Relaxed structures: W2C

The amount of Ti in W2C was varied, by putting it in place of one W atom in cells of 27 and 9 atoms. In each cell the atoms and the lattice relaxed.

Ti substituting for W in W2C (P-31m), 5.56% Ti, relaxed in r2SCAN (VASP):
27
Lattice="5.2307 0.0034 -4.7555 -2.6134 -4.5266 -4.7501 -2.6124 4.5317 -4.7555" pbc="T T T"
W 0.889 -1.512 -10.665
W -1.754 0.014 -10.665
W 0.876 1.517 -10.709
C 0.004 0.007 -9.527
W 1.732 -3.009 -8.339
W -0.864 -1.497 -8.323
W -3.472 -0.004 -8.339
W 1.734 0.011 -8.326
W -0.858 1.507 -8.326
W 1.752 3.034 -8.33
C 0 -3.009 -7.112
C -2.606 -1.504 -7.112
C 2.611 -1.501 -7.144
C -2.605 1.511 -7.144
C 2.628 1.514 -7.132
C -0.003 3.033 -7.132
W -1.75 -3.032 -5.928
W 0.882 -1.5 -5.917
W -1.74 0.014 -5.917
W 3.455 -0.005 -5.908
W 0.866 1.5 -5.938
W -1.732 2.99 -5.908
C 0.005 0.008 -4.739
Ti -0.882 -1.528 -3.598
W 1.776 0.015 -3.605
W -0.875 1.545 -3.605
C -0.007 -0.012 -0.011

Ti substituting for W in W2C (P-31m), 5.56% Ti, relaxed in PBEsol (VASP):
27
Lattice="5.2017 0.0021 -4.7442 -2.5994 -4.5023 -4.7406 -2.599 4.5058 -4.7442" pbc="T T T"
W 0.87 1.507 -10.683
W 0.881 -1.503 -10.645
W -1.742 0.011 -10.645
C 0.003 0.005 -9.503
C 2.597 4.498 -9.498
W 1.725 -2.996 -8.318
W -0.86 -1.489 -8.303
W -3.457 -0.004 -8.318
W 1.724 0.009 -8.305
W -0.854 1.497 -8.305
W 1.74 3.014 -8.31
C 0.001 -2.993 -7.099
C -2.593 -1.496 -7.099
C 2.599 -1.495 -7.128
C -2.594 1.503 -7.128
C 2.611 1.505 -7.115
C -0.002 3.013 -7.115
W -1.743 -3.018 -5.922
W 0.875 -1.491 -5.906
W -1.729 0.012 -5.906
W 3.443 -0.006 -5.901
W 0.862 1.492 -5.923
W -1.727 2.978 -5.901
C 0.002 0.004 -4.727
Ti -0.876 -1.516 -3.583
W 1.758 0.013 -3.59
W -0.868 1.529 -3.59

Ti substituting for W in W2C (P-31m), 16.7% Ti, relaxed in r2SCAN (VASP):
9
Lattice="-0.0014 -0.0024 4.767 5.2174 0.0002 -0.0015 -2.6085 4.5185 -0.0015" pbc="T T T"
W 1.752 0.012 1.171
W -0.865 1.523 1.171
Ti 1.731 2.998 1.171
C 2.623 1.511 2.385
C -0.003 3.027 2.385
W 0.857 1.485 3.546
W 3.446 0.008 3.621
W -1.716 2.988 3.621
C 2.605 4.512 4.753

Ti substituting for W in W2C (P-31m), 16.7% Ti, relaxed in PBEsol (VASP):
9
Lattice="0.0003 0.0006 4.7537 5.1875 -0.0003 0.0004 -2.594 4.4924 0.0004" pbc="T T T"
W 1.74 0.012 1.17
W -0.86 1.513 1.17
Ti 1.722 2.983 1.174
C 2.606 1.505 2.378
C 0 3.009 2.378
W 0.854 1.479 3.538
W 3.432 0.008 3.607
W -1.709 2.976 3.607
C 2.59 4.486 4.749
